Relaxed structures: Ga2Al3PSb4

Shear strain was applied to Ga2Al3PSb4 between [0001] and [11-20]. The strain is the decrease of the right angle between them, in hundredths of a radian. Indices refer to the conventional cell of the ordered crystal (R3m). Only the atoms relaxed in the strained cells.

Ga2Al3PSb4 (R3m), relaxed in r2SCAN+D4:
{"group": "R3m", "cell": {"a": 4.241, "c": 51.984}, "sites": [["Al", "3a", 0, 0, 0.2044], ["Al", "3a", 0, 0, 0.5958], ["Al", "3a", 0, 0, 0.8018], ["Ga", "3a", 0, 0, 0.3996], ["Ga", "3a", 0, 0, 0.998], ["P", "3a", 0, 0, 0.5501], ["Sb", "3a", 0, 0, 0.1533], ["Sb", "3a", 0, 0, 0.3489], ["Sb", "3a", 0, 0, 0.7507], ["Sb", "3a", 0, 0, 0.9473]]}

Ga2Al3PSb4 (R3m), +1.5% shear strain between [0001] and [11-20], relaxed in r2SCAN:
10
Lattice="-0.016 -2.1289 -3.6874 -0.0319 -4.2578 0 -17.3751 1.9985 1.2291" pbc="T T T"
Sb -9.427 -4.33 -2.458
Al -6.758 -4.304 -2.458
Sb -16.593 -2.256 -1.229
Ga -13.949 -2.231 -1.229
P -6.095 -2.172 -1.229
Al -3.714 -2.157 -1.229
Sb -13.008 -0.103 0
Al -10.339 -0.071 0
Sb -2.749 -0.03 0
Ga -0.102 0.004 0

Ga2Al3PSb4 (R3m), +1.5% shear strain between [0001] and [11-20], relaxed in PBEsol:
10
Lattice="-0.0159 -2.1223 -3.676 -0.0318 -4.2447 0 -17.3137 1.9924 1.2253" pbc="T T T"
Sb -9.388 -4.317 -2.451
Al -6.725 -4.29 -2.451
Sb -16.535 -2.249 -1.225
Ga -13.899 -2.224 -1.225
P -6.083 -2.165 -1.225
Al -3.706 -2.151 -1.225
Sb -12.962 -0.104 0
Al -10.301 -0.07 0
Sb -2.74 -0.031 0
Ga -0.103 0.005 0

Ga2Al3PSb4 (R3m), +1.5% shear strain between [0001] and [11-20], relaxed in r2SCAN+D4:
10
Lattice="-0.0159 -2.1207 -3.6731 -0.0318 -4.2414 0 -17.3121 1.9908 1.2244" pbc="T T T"
Sb -9.391 -4.314 -2.449
Al -6.732 -4.287 -2.449
Sb -16.533 -2.248 -1.224
Ga -13.899 -2.222 -1.224
P -6.076 -2.164 -1.224
Al -3.702 -2.149 -1.224
Sb -12.961 -0.103 0
Al -10.303 -0.07 0
Sb -2.738 -0.03 0
Ga -0.102 0.004 0

Ga2Al3PSb4 (R3m), +1.5% shear strain between [0001] and [11-20], relaxed in HSE06:
10
Lattice="-0.016 -2.1281 -3.6859 -0.032 -4.2561 0 -17.3759 1.9977 1.2286" pbc="T T T"
Sb -9.425 -4.329 -2.457
Al -6.759 -4.302 -2.457
Sb -16.593 -2.255 -1.229
Ga -13.945 -2.23 -1.229
P -6.098 -2.172 -1.229
Al -3.719 -2.156 -1.229
Sb -13.001 -0.104 0
Al -10.336 -0.071 0
Sb -2.756 -0.029 0
Ga -0.106 0.004 0

Ga2Al3PSb4 (R3m), +3% shear strain between [0001] and [11-20], relaxed in r2SCAN:
10
Lattice="-0.0319 -2.1289 -3.6874 -0.0639 -4.2578 0 -17.3591 1.8682 1.2291" pbc="T T T"
Sb -9.459 -4.403 -2.458
Al -6.79 -4.35 -2.458
Sb -16.609 -2.384 -1.229
Ga -13.965 -2.333 -1.229
P -6.111 -2.216 -1.229
Al -3.73 -2.186 -1.229
Ga -0.167 -4.249 0
Sb -13.007 -0.207 0
Al -10.339 -0.141 0
Sb -2.749 -0.06 0

Ga2Al3PSb4 (R3m), +3% shear strain between [0001] and [11-20], relaxed in PBEsol:
10
Lattice="-0.0318 -2.1223 -3.676 -0.0637 -4.2447 0 -17.2978 1.8624 1.2253" pbc="T T T"
Sb -9.42 -4.389 -2.451
Al -6.757 -4.335 -2.451
Sb -16.55 -2.376 -1.226
Ga -13.915 -2.326 -1.226
P -6.099 -2.209 -1.225
Al -3.723 -2.18 -1.225
Ga -0.167 -4.235 -0.001
Sb -12.962 -0.208 0
Al -10.301 -0.139 0
Sb -2.74 -0.062 0.001

Ga2Al3PSb4 (R3m), +3% shear strain between [0001] and [11-20], relaxed in r2SCAN+D4:
10
Lattice="-0.0318 -2.1207 -3.6731 -0.0637 -4.2414 0 -17.2962 1.861 1.2244" pbc="T T T"
Sb -9.423 -4.386 -2.449
Al -6.764 -4.332 -2.449
Sb -16.548 -2.375 -1.225
Ga -13.915 -2.323 -1.225
P -6.092 -2.207 -1.224
Al -3.718 -2.178 -1.224
Ga -0.166 -4.232 0
Sb -12.961 -0.206 0
Al -10.303 -0.14 0
Sb -2.738 -0.06 0

Ga2Al3PSb4 (R3m), +3% shear strain between [0001] and [11-20], relaxed in HSE06:
10
Lattice="-0.032 -2.1281 -3.6859 -0.0639 -4.2561 0 -17.36 1.8674 1.2286" pbc="T T T"
Sb -9.457 -4.401 -2.457
Al -6.791 -4.348 -2.457
Sb -16.609 -2.383 -1.229
Ga -13.961 -2.332 -1.229
P -6.114 -2.215 -1.228
Al -3.736 -2.184 -1.228
Ga -0.17 -4.247 0
Sb -13.001 -0.207 0
Al -10.336 -0.141 0
Sb -2.756 -0.059 0

Ga2Al3PSb4 (R3m), +4.5% shear strain between [0001] and [11-20], relaxed in r2SCAN:
10
Lattice="-0.0479 -2.1289 -3.6874 -0.0958 -4.2578 0 -17.3432 1.7378 1.2291" pbc="T T T"
Sb -9.491 -4.475 -2.459
Al -6.822 -4.396 -2.458
Sb -16.625 -2.511 -1.229
Ga -13.981 -2.434 -1.23
P -6.127 -2.259 -1.228
Al -3.747 -2.215 -1.228
Ga -0.199 -4.245 -0.001
Sb -13.007 -0.31 0
Al -10.339 -0.212 -0.001
Sb -2.75 -0.09 0.001

Ga2Al3PSb4 (R3m), +4.5% shear strain between [0001] and [11-20], relaxed in PBEsol:
10
Lattice="-0.0478 -2.1223 -3.676 -0.0955 -4.2447 0 -17.2819 1.7324 1.2253" pbc="T T T"
Sb -9.451 -4.461 -2.451
Al -6.788 -4.38 -2.451
Sb -16.566 -2.503 -1.226
Ga -13.931 -2.428 -1.226
P -6.115 -2.252 -1.225
Al -3.739 -2.209 -1.224
Ga -0.2 -4.23 -0.001
Sb -12.961 -0.312 -0.001
Al -10.301 -0.209 -0.001
Sb -2.741 -0.092 0.002

Ga2Al3PSb4 (R3m), +4.5% shear strain between [0001] and [11-20], relaxed in r2SCAN+D4:
10
Lattice="-0.0478 -2.1207 -3.6731 -0.0955 -4.2414 0 -17.2803 1.7311 1.2244" pbc="T T T"
Sb -9.455 -4.458 -2.449
Al -6.796 -4.378 -2.449
Sb -16.564 -2.501 -1.225
Ga -13.931 -2.425 -1.225
P -6.107 -2.251 -1.224
Al -3.734 -2.207 -1.224
Ga -0.198 -4.228 -0.001
Sb -12.96 -0.31 0
Al -10.303 -0.21 -0.001
Sb -2.738 -0.09 0.001

Ga2Al3PSb4 (R3m), +4.5% shear strain between [0001] and [11-20], relaxed in HSE06:
10
Lattice="-0.0479 -2.1281 -3.6859 -0.0959 -4.2561 0 -17.344 1.7371 1.2286" pbc="T T T"
Sb -9.489 -4.474 -2.458
Al -6.823 -4.394 -2.457
Sb -16.625 -2.51 -1.229
Ga -13.977 -2.434 -1.229
P -6.13 -2.259 -1.228
Al -3.752 -2.212 -1.228
Ga -0.202 -4.243 -0.001
Sb -13.001 -0.311 0
Al -10.336 -0.212 -0.001
Sb -2.756 -0.088 0.001
